Tetragonal FeCoRu2Ga4 from first principles

FeCoRu2Ga4 was built from FeCo3Ga4 (P4/mmm) by replacing 66.7% of the Co by Ru in an ordered pattern.

Structure relaxed by r2SCAN in our DFT code. Also run on that structure: BEEF-vdW (VASP). Relaxed separately: PBEsol (our DFT code) and the machine-learned potential MACE-MPA-0.

Computing times, on virtual CPUs of a shared AMD EPYC server
Method | k-points | One run
r2SCAN (our DFT code) | 8×8×8 | 4 min on 4 CPUs
r2SCAN (VASP) | 8×8×8 | not given
PBEsol (our DFT code) | 8×8×8 | 4.3 min on 2 CPUs
BEEF-vdW (VASP) | 8×8×8 | not given
r2SCAN+rVV10 (our DFT code) | 8×8×8 | 4.2 min on 2 CPUs
MACE-MPA-0 | n/a | under 1 s on 1 CPU
One run is the wall time to compute the 16-atom cell from scratch, at fixed geometry with those k-points, plus any analysis of its bands, orbitals and charges, which differs between methods.

r2SCAN tends to overstate a metal's moments. BEEF-vdW is a GGA with nonlocal correlation for dispersion forces, fitted with surface chemistry in mind. The density of states is a broadened average over interpolated bands, and can be 20% or more from the value at the Fermi level itself. The spins were started parallel, and another order may lie lower.

Tetragonal, I4mm (No. 107), with a = 4.178 Å, c = 23.737 Å
Fe 2a (0, 0, 0.0011), 2a (0, 0, 0.5009)
Ru 2a (0, 0, 0.2484), 2a (0, 0, 0.6253), 2a (0, 0, 0.3762), 2a (0, 0, 0.8740)
Co 2a (0, 0, 0.7484), 2a (0, 0, 0.1251)
Ga 4b (0, 1/2, 0.0660), 4b (0, 1/2, 0.4358), 4b (0, 1/2, 0.1878), 4b (0, 1/2, 0.3107)

Formation energy (eV/atom): PBEsol gives −0.265, MACE-MPA-0 gives −0.234
Spin moment per atom (μB): PBEsol gives 0.13, BEEF-vdW gives 0.23
Volume per atom (Å³): PBEsol gives 12.53, MACE-MPA-0 gives 13.30
Density of states within 0.4 eV of E_F (states/eV per atom): PBEsol gives 0.80, BEEF-vdW gives 0.72

At 0 K, MACE-MPA-0 finds it unstable, with imaginary vibration at the zone centre (down to 31i cm⁻¹). Its r2SCAN energy of mixing from FeCo3Ga4 and FeRu3Ga4 in the P4/mmm structure is +9 meV/atom.